Zn3Sn2SiO9 (C2)

This crystal was modelled from ZnGeO3 (Amm2) by replacing Ge by Si, then replacing 66.7% of the Si by Sn in an ordered pattern.

How was it computed?
The geometry is from HSE06 (VASP, 520 eV cutoff) under symmetry constraints. Values from r2SCAN (VASP) follow a separate relaxation.

Computing times, on virtual CPUs of a shared Intel Xeon server
Method | k-points | One run
HSE06 (VASP) | 3×3×3 | 9.3 min on 16 CPUs
r2SCAN (VASP) | 5×5×4 | 4.7 min on 8 CPUs
mBJ (VASP) | 5×5×4 | 8 min on 2 CPUs
LMBJ (VASP) | 5×5×4 | 8.8 min on 2 CPUs
One run is the wall time to compute the 15-atom cell from scratch, at fixed geometry with those k-points, plus any analysis of its bands, orbitals and charges, which differs between methods. Semilocal runs correct the energies, forces and stresses of HSE06 (VASP) for a coarse k-mesh, and a single run's time leaves them out.

The HSE06 k-mesh is coarse, which can put its gap about 0.05 eV off.

What does the calculation predict?
Method | Band gap (eV) | Formation energy (eV/atom) | Volume per atom (Å³) | Harmonic-mean electron mass (m_e)
HSE06 | 2.71 | −1.706 | 15.56 | n/a
r2SCAN | 1.42 | −1.797 | 15.40 | 0.340

In HSE06 the gap is nearly direct in this ordered cell. LMBJ in the program VASP disagrees on the harmonic-mean electron mass, giving 0.501 m_e. mBJ in the program VASP disagrees on the harmonic-mean electron mass, giving 0.473 m_e. The force field rigid-ion Morse has no result, as it relaxes the crystal to another structure.

What is known of its stability?
At 0 K, the machine-learned potential SevenNet-0+D3(BJ) finds it unstable, with imaginary vibration at the zone centre (down to 39i cm⁻¹). Its HSE06 energy of mixing from ZnSiO3 and ZnSnO3 in the Amm2 structure is −7 meV/atom.

Where are the atoms?
{"space_group": "C2 (No. 5)", "abc_angstrom": [8.452, 8.76, 6.51], "angles": [90, 104.41, 90], "sites": [["O", "4c", 0.1444, 0.0833, 0.647], ["O", "2a", 0, 0.5701, 0], ["O", "4c", 0.2354, 0.3104, 0.0359], ["O", "4c", 0.0714, 0.8131, 0.3452], ["O", "4c", 0.0803, 0.2952, 0.3421], ["Zn", "4c", 0.3274, 0.3385, 0.3488], ["Zn", "2a", 0, 0.3326, 0], ["Sn", "4c", 0.177, 0.7012, 0.1665], ["Si", "2b", 0, 0.1968, 0.5]]}